Relaxed structures: HgZn3Se2Te2

In HgZn3Se2Te2, every Hg atom was replaced by Cd or Pb. Each began in the structure of HgZn3Se2Te2, and the atoms and the lattice relaxed within its symmetry.

HgZn3Se2Te2 (R3m), relaxed in SCAN+rVV10 (VASP):
{"group": "R3m", "cell": {"a": 4.205, "c": 41.552}, "sites": [["Hg", "3a", 0, 0, 0.4962], ["Se", "3a", 0, 0, 0.4331], ["Se", "3a", 0, 0, 0.9388], ["Te", "3a", 0, 0, 0.1924], ["Te", "3a", 0, 0, 0.6865], ["Zn", "3a", 0, 0, 0.2555], ["Zn", "3a", 0, 0, 0.7499], ["Zn", "3a", 0, 0, 0.9974]]}

HgZn3Se2Te2 (R3m), relaxed in HSEsol (our DFT code):
{"group": "R3m", "cell": {"a": 4.206, "c": 41.584}, "sites": [["Hg", "3a", 0, 0, 0.4958], ["Se", "3a", 0, 0, 0.4332], ["Se", "3a", 0, 0, 0.939], ["Te", "3a", 0, 0, 0.1925], ["Te", "3a", 0, 0, 0.6867], ["Zn", "3a", 0, 0, 0.2555], ["Zn", "3a", 0, 0, 0.7499], ["Zn", "3a", 0, 0, 0.9976]]}

CdZn3Se2Te2 (R3m), relaxed in r2SCAN+rVV10 (our DFT code):
{"group": "R3m", "cell": {"a": 4.207, "c": 41.789}, "sites": [["Cd", "3a", 0, 0, 0.4958], ["Se", "3a", 0, 0, 0.4331], ["Se", "3a", 0, 0, 0.9391], ["Te", "3a", 0, 0, 0.1929], ["Te", "3a", 0, 0, 0.6866], ["Zn", "3a", 0, 0, 0.2556], ["Zn", "3a", 0, 0, 0.7495], ["Zn", "3a", 0, 0, 0.9975]]}

CdZn3Se2Te2 (R3m), relaxed in SCAN+rVV10 (VASP):
{"group": "R3m", "cell": {"a": 4.198, "c": 41.737}, "sites": [["Cd", "3a", 0, 0, 0.496], ["Se", "3a", 0, 0, 0.4331], ["Se", "3a", 0, 0, 0.9392], ["Te", "3a", 0, 0, 0.1929], ["Te", "3a", 0, 0, 0.6865], ["Zn", "3a", 0, 0, 0.2555], ["Zn", "3a", 0, 0, 0.7493], ["Zn", "3a", 0, 0, 0.9975]]}

CdZn3Se2Te2 (R3m), relaxed in HSEsol (our DFT code):
{"group": "R3m", "cell": {"a": 4.199, "c": 41.614}, "sites": [["Cd", "3a", 0, 0, 0.496], ["Se", "3a", 0, 0, 0.4334], ["Se", "3a", 0, 0, 0.939], ["Te", "3a", 0, 0, 0.1925], ["Te", "3a", 0, 0, 0.6866], ["Zn", "3a", 0, 0, 0.2554], ["Zn", "3a", 0, 0, 0.7497], ["Zn", "3a", 0, 0, 0.9975]]}

PbZn3Se2Te2 (R3m), unstable to distortion according to a learned potential, relaxed in r2SCAN (our DFT code):
{"group": "R3m", "cell": {"a": 4.181, "c": 45.753}, "sites": [["Pb", "3a", 0, 0, 0.504], ["Se", "3a", 0, 0, 0.0579], ["Se", "3a", 0, 0, 0.5751], ["Te", "3a", 0, 0, 0.3163], ["Te", "3a", 0, 0, 0.798], ["Zn", "3a", 0, 0, 0.003], ["Zn", "3a", 0, 0, 0.2572], ["Zn", "3a", 0, 0, 0.7385]]}

PbZn3Se2Te2 (R3m), unstable to distortion according to a learned potential, relaxed in PBEsol (our DFT code):
{"group": "R3m", "cell": {"a": 4.148, "c": 45.308}, "sites": [["Pb", "3a", 0, 0, 0.4955], ["Se", "3a", 0, 0, 0.4252], ["Se", "3a", 0, 0, 0.9421], ["Te", "3a", 0, 0, 0.2019], ["Te", "3a", 0, 0, 0.684], ["Zn", "3a", 0, 0, 0.2613], ["Zn", "3a", 0, 0, 0.743], ["Zn", "3a", 0, 0, 0.9969]]}

PbZn3Se2Te2 (R3m), unstable to distortion according to a learned potential, relaxed in r2SCAN+rVV10 (our DFT code):
{"group": "R3m", "cell": {"a": 4.155, "c": 45.498}, "sites": [["Pb", "3a", 0, 0, 0.4956], ["Se", "3a", 0, 0, 0.425], ["Se", "3a", 0, 0, 0.9421], ["Te", "3a", 0, 0, 0.2021], ["Te", "3a", 0, 0, 0.6839], ["Zn", "3a", 0, 0, 0.2614], ["Zn", "3a", 0, 0, 0.7429], ["Zn", "3a", 0, 0, 0.9969]]}

PbZn3Se2Te2 (R3m), unstable to distortion according to a learned potential, relaxed in SCAN+rVV10 (VASP):
{"group": "R3m", "cell": {"a": 4.151, "c": 45.395}, "sites": [["Pb", "3a", 0, 0, 0.4956], ["Se", "3a", 0, 0, 0.4249], ["Se", "3a", 0, 0, 0.9422], ["Te", "3a", 0, 0, 0.2019], ["Te", "3a", 0, 0, 0.6839], ["Zn", "3a", 0, 0, 0.2613], ["Zn", "3a", 0, 0, 0.7429], ["Zn", "3a", 0, 0, 0.9974]]}

PbZn3Se2Te2 (R3m), unstable to distortion according to a learned potential, relaxed in HSEsol (our DFT code):
{"group": "R3m", "cell": {"a": 4.147, "c": 45.363}, "sites": [["Pb", "3a", 0, 0, 0.4959], ["Se", "3a", 0, 0, 0.4251], ["Se", "3a", 0, 0, 0.942], ["Te", "3a", 0, 0, 0.2018], ["Te", "3a", 0, 0, 0.6839], ["Zn", "3a", 0, 0, 0.2614], ["Zn", "3a", 0, 0, 0.743], ["Zn", "3a", 0, 0, 0.9969]]}

PbZn3Se2Te2 (R3m), unstable to distortion according to a learned potential, relaxed in HSE06 (our DFT code):
{"group": "R3m", "cell": {"a": 4.202, "c": 45.933}, "sites": [["Pb", "3a", 0, 0, 0.5038], ["Se", "3a", 0, 0, 0.0581], ["Se", "3a", 0, 0, 0.5749], ["Te", "3a", 0, 0, 0.3162], ["Te", "3a", 0, 0, 0.7984], ["Zn", "3a", 0, 0, 0.003], ["Zn", "3a", 0, 0, 0.257], ["Zn", "3a", 0, 0, 0.7387]]}

PbZn3Se2Te2 (R3m), held on the lattice of HgZn3Se2Te2, relaxed in r2SCAN (our DFT code):
{"group": "R3m", "cell": {"a": 4.237, "c": 42.019}, "sites": [["Pb", "3a", 0, 0, 0.5052], ["Se", "3a", 0, 0, 0.0592], ["Se", "3a", 0, 0, 0.5766], ["Te", "3a", 0, 0, 0.3169], ["Te", "3a", 0, 0, 0.7984], ["Zn", "3a", 0, 0, 0.0017], ["Zn", "3a", 0, 0, 0.2554], ["Zn", "3a", 0, 0, 0.7366]]}

PbZn3Se2Te2 (R3m), held on the lattice of HgZn3Se2Te2, relaxed in PBEsol (our DFT code):
{"group": "R3m", "cell": {"a": 4.207, "c": 41.707}, "sites": [["Pb", "3a", 0, 0, 0.5054], ["Se", "3a", 0, 0, 0.0595], ["Se", "3a", 0, 0, 0.5767], ["Te", "3a", 0, 0, 0.3167], ["Te", "3a", 0, 0, 0.7983], ["Zn", "3a", 0, 0, 0.0018], ["Zn", "3a", 0, 0, 0.2551], ["Zn", "3a", 0, 0, 0.7363]]}

PbZn3Se2Te2 (R3m), held on the lattice of HgZn3Se2Te2, relaxed in r2SCAN+rVV10 (our DFT code):
{"group": "R3m", "cell": {"a": 4.211, "c": 41.83}, "sites": [["Pb", "3a", 0, 0, 0.5054], ["Se", "3a", 0, 0, 0.0593], ["Se", "3a", 0, 0, 0.5768], ["Te", "3a", 0, 0, 0.3168], ["Te", "3a", 0, 0, 0.7983], ["Zn", "3a", 0, 0, 0.0018], ["Zn", "3a", 0, 0, 0.2553], ["Zn", "3a", 0, 0, 0.7364]]}

PbZn3Se2Te2 (R3m), held on the lattice of HgZn3Se2Te2, relaxed in SCAN+rVV10 (VASP):
{"group": "R3m", "cell": {"a": 4.203, "c": 41.574}, "sites": [["Pb", "3a", 0, 0, 0.4945], ["Se", "3a", 0, 0, 0.4229], ["Se", "3a", 0, 0, 0.9405], ["Te", "3a", 0, 0, 0.2016], ["Te", "3a", 0, 0, 0.6831], ["Zn", "3a", 0, 0, 0.2639], ["Zn", "3a", 0, 0, 0.7449], ["Zn", "3a", 0, 0, 0.9985]]}

PbZn3Se2Te2 (R3m), held on the lattice of HgZn3Se2Te2, relaxed in HSEsol (our DFT code):
{"group": "R3m", "cell": {"a": 4.205, "c": 41.589}, "sites": [["Pb", "3a", 0, 0, 0.5051], ["Se", "3a", 0, 0, 0.0595], ["Se", "3a", 0, 0, 0.5767], ["Te", "3a", 0, 0, 0.3169], ["Te", "3a", 0, 0, 0.7985], ["Zn", "3a", 0, 0, 0.0017], ["Zn", "3a", 0, 0, 0.2552], ["Zn", "3a", 0, 0, 0.7364]]}

PbZn3Se2Te2 (R3m), held on the lattice of HgZn3Se2Te2, relaxed in HSE06 (our DFT code):
{"group": "R3m", "cell": {"a": 4.26, "c": 42.086}, "sites": [["Pb", "3a", 0, 0, 0.4952], ["Se", "3a", 0, 0, 0.4236], ["Se", "3a", 0, 0, 0.9405], ["Te", "3a", 0, 0, 0.2013], ["Te", "3a", 0, 0, 0.6831], ["Zn", "3a", 0, 0, 0.2633], ["Zn", "3a", 0, 0, 0.7447], ["Zn", "3a", 0, 0, 0.9983]]}
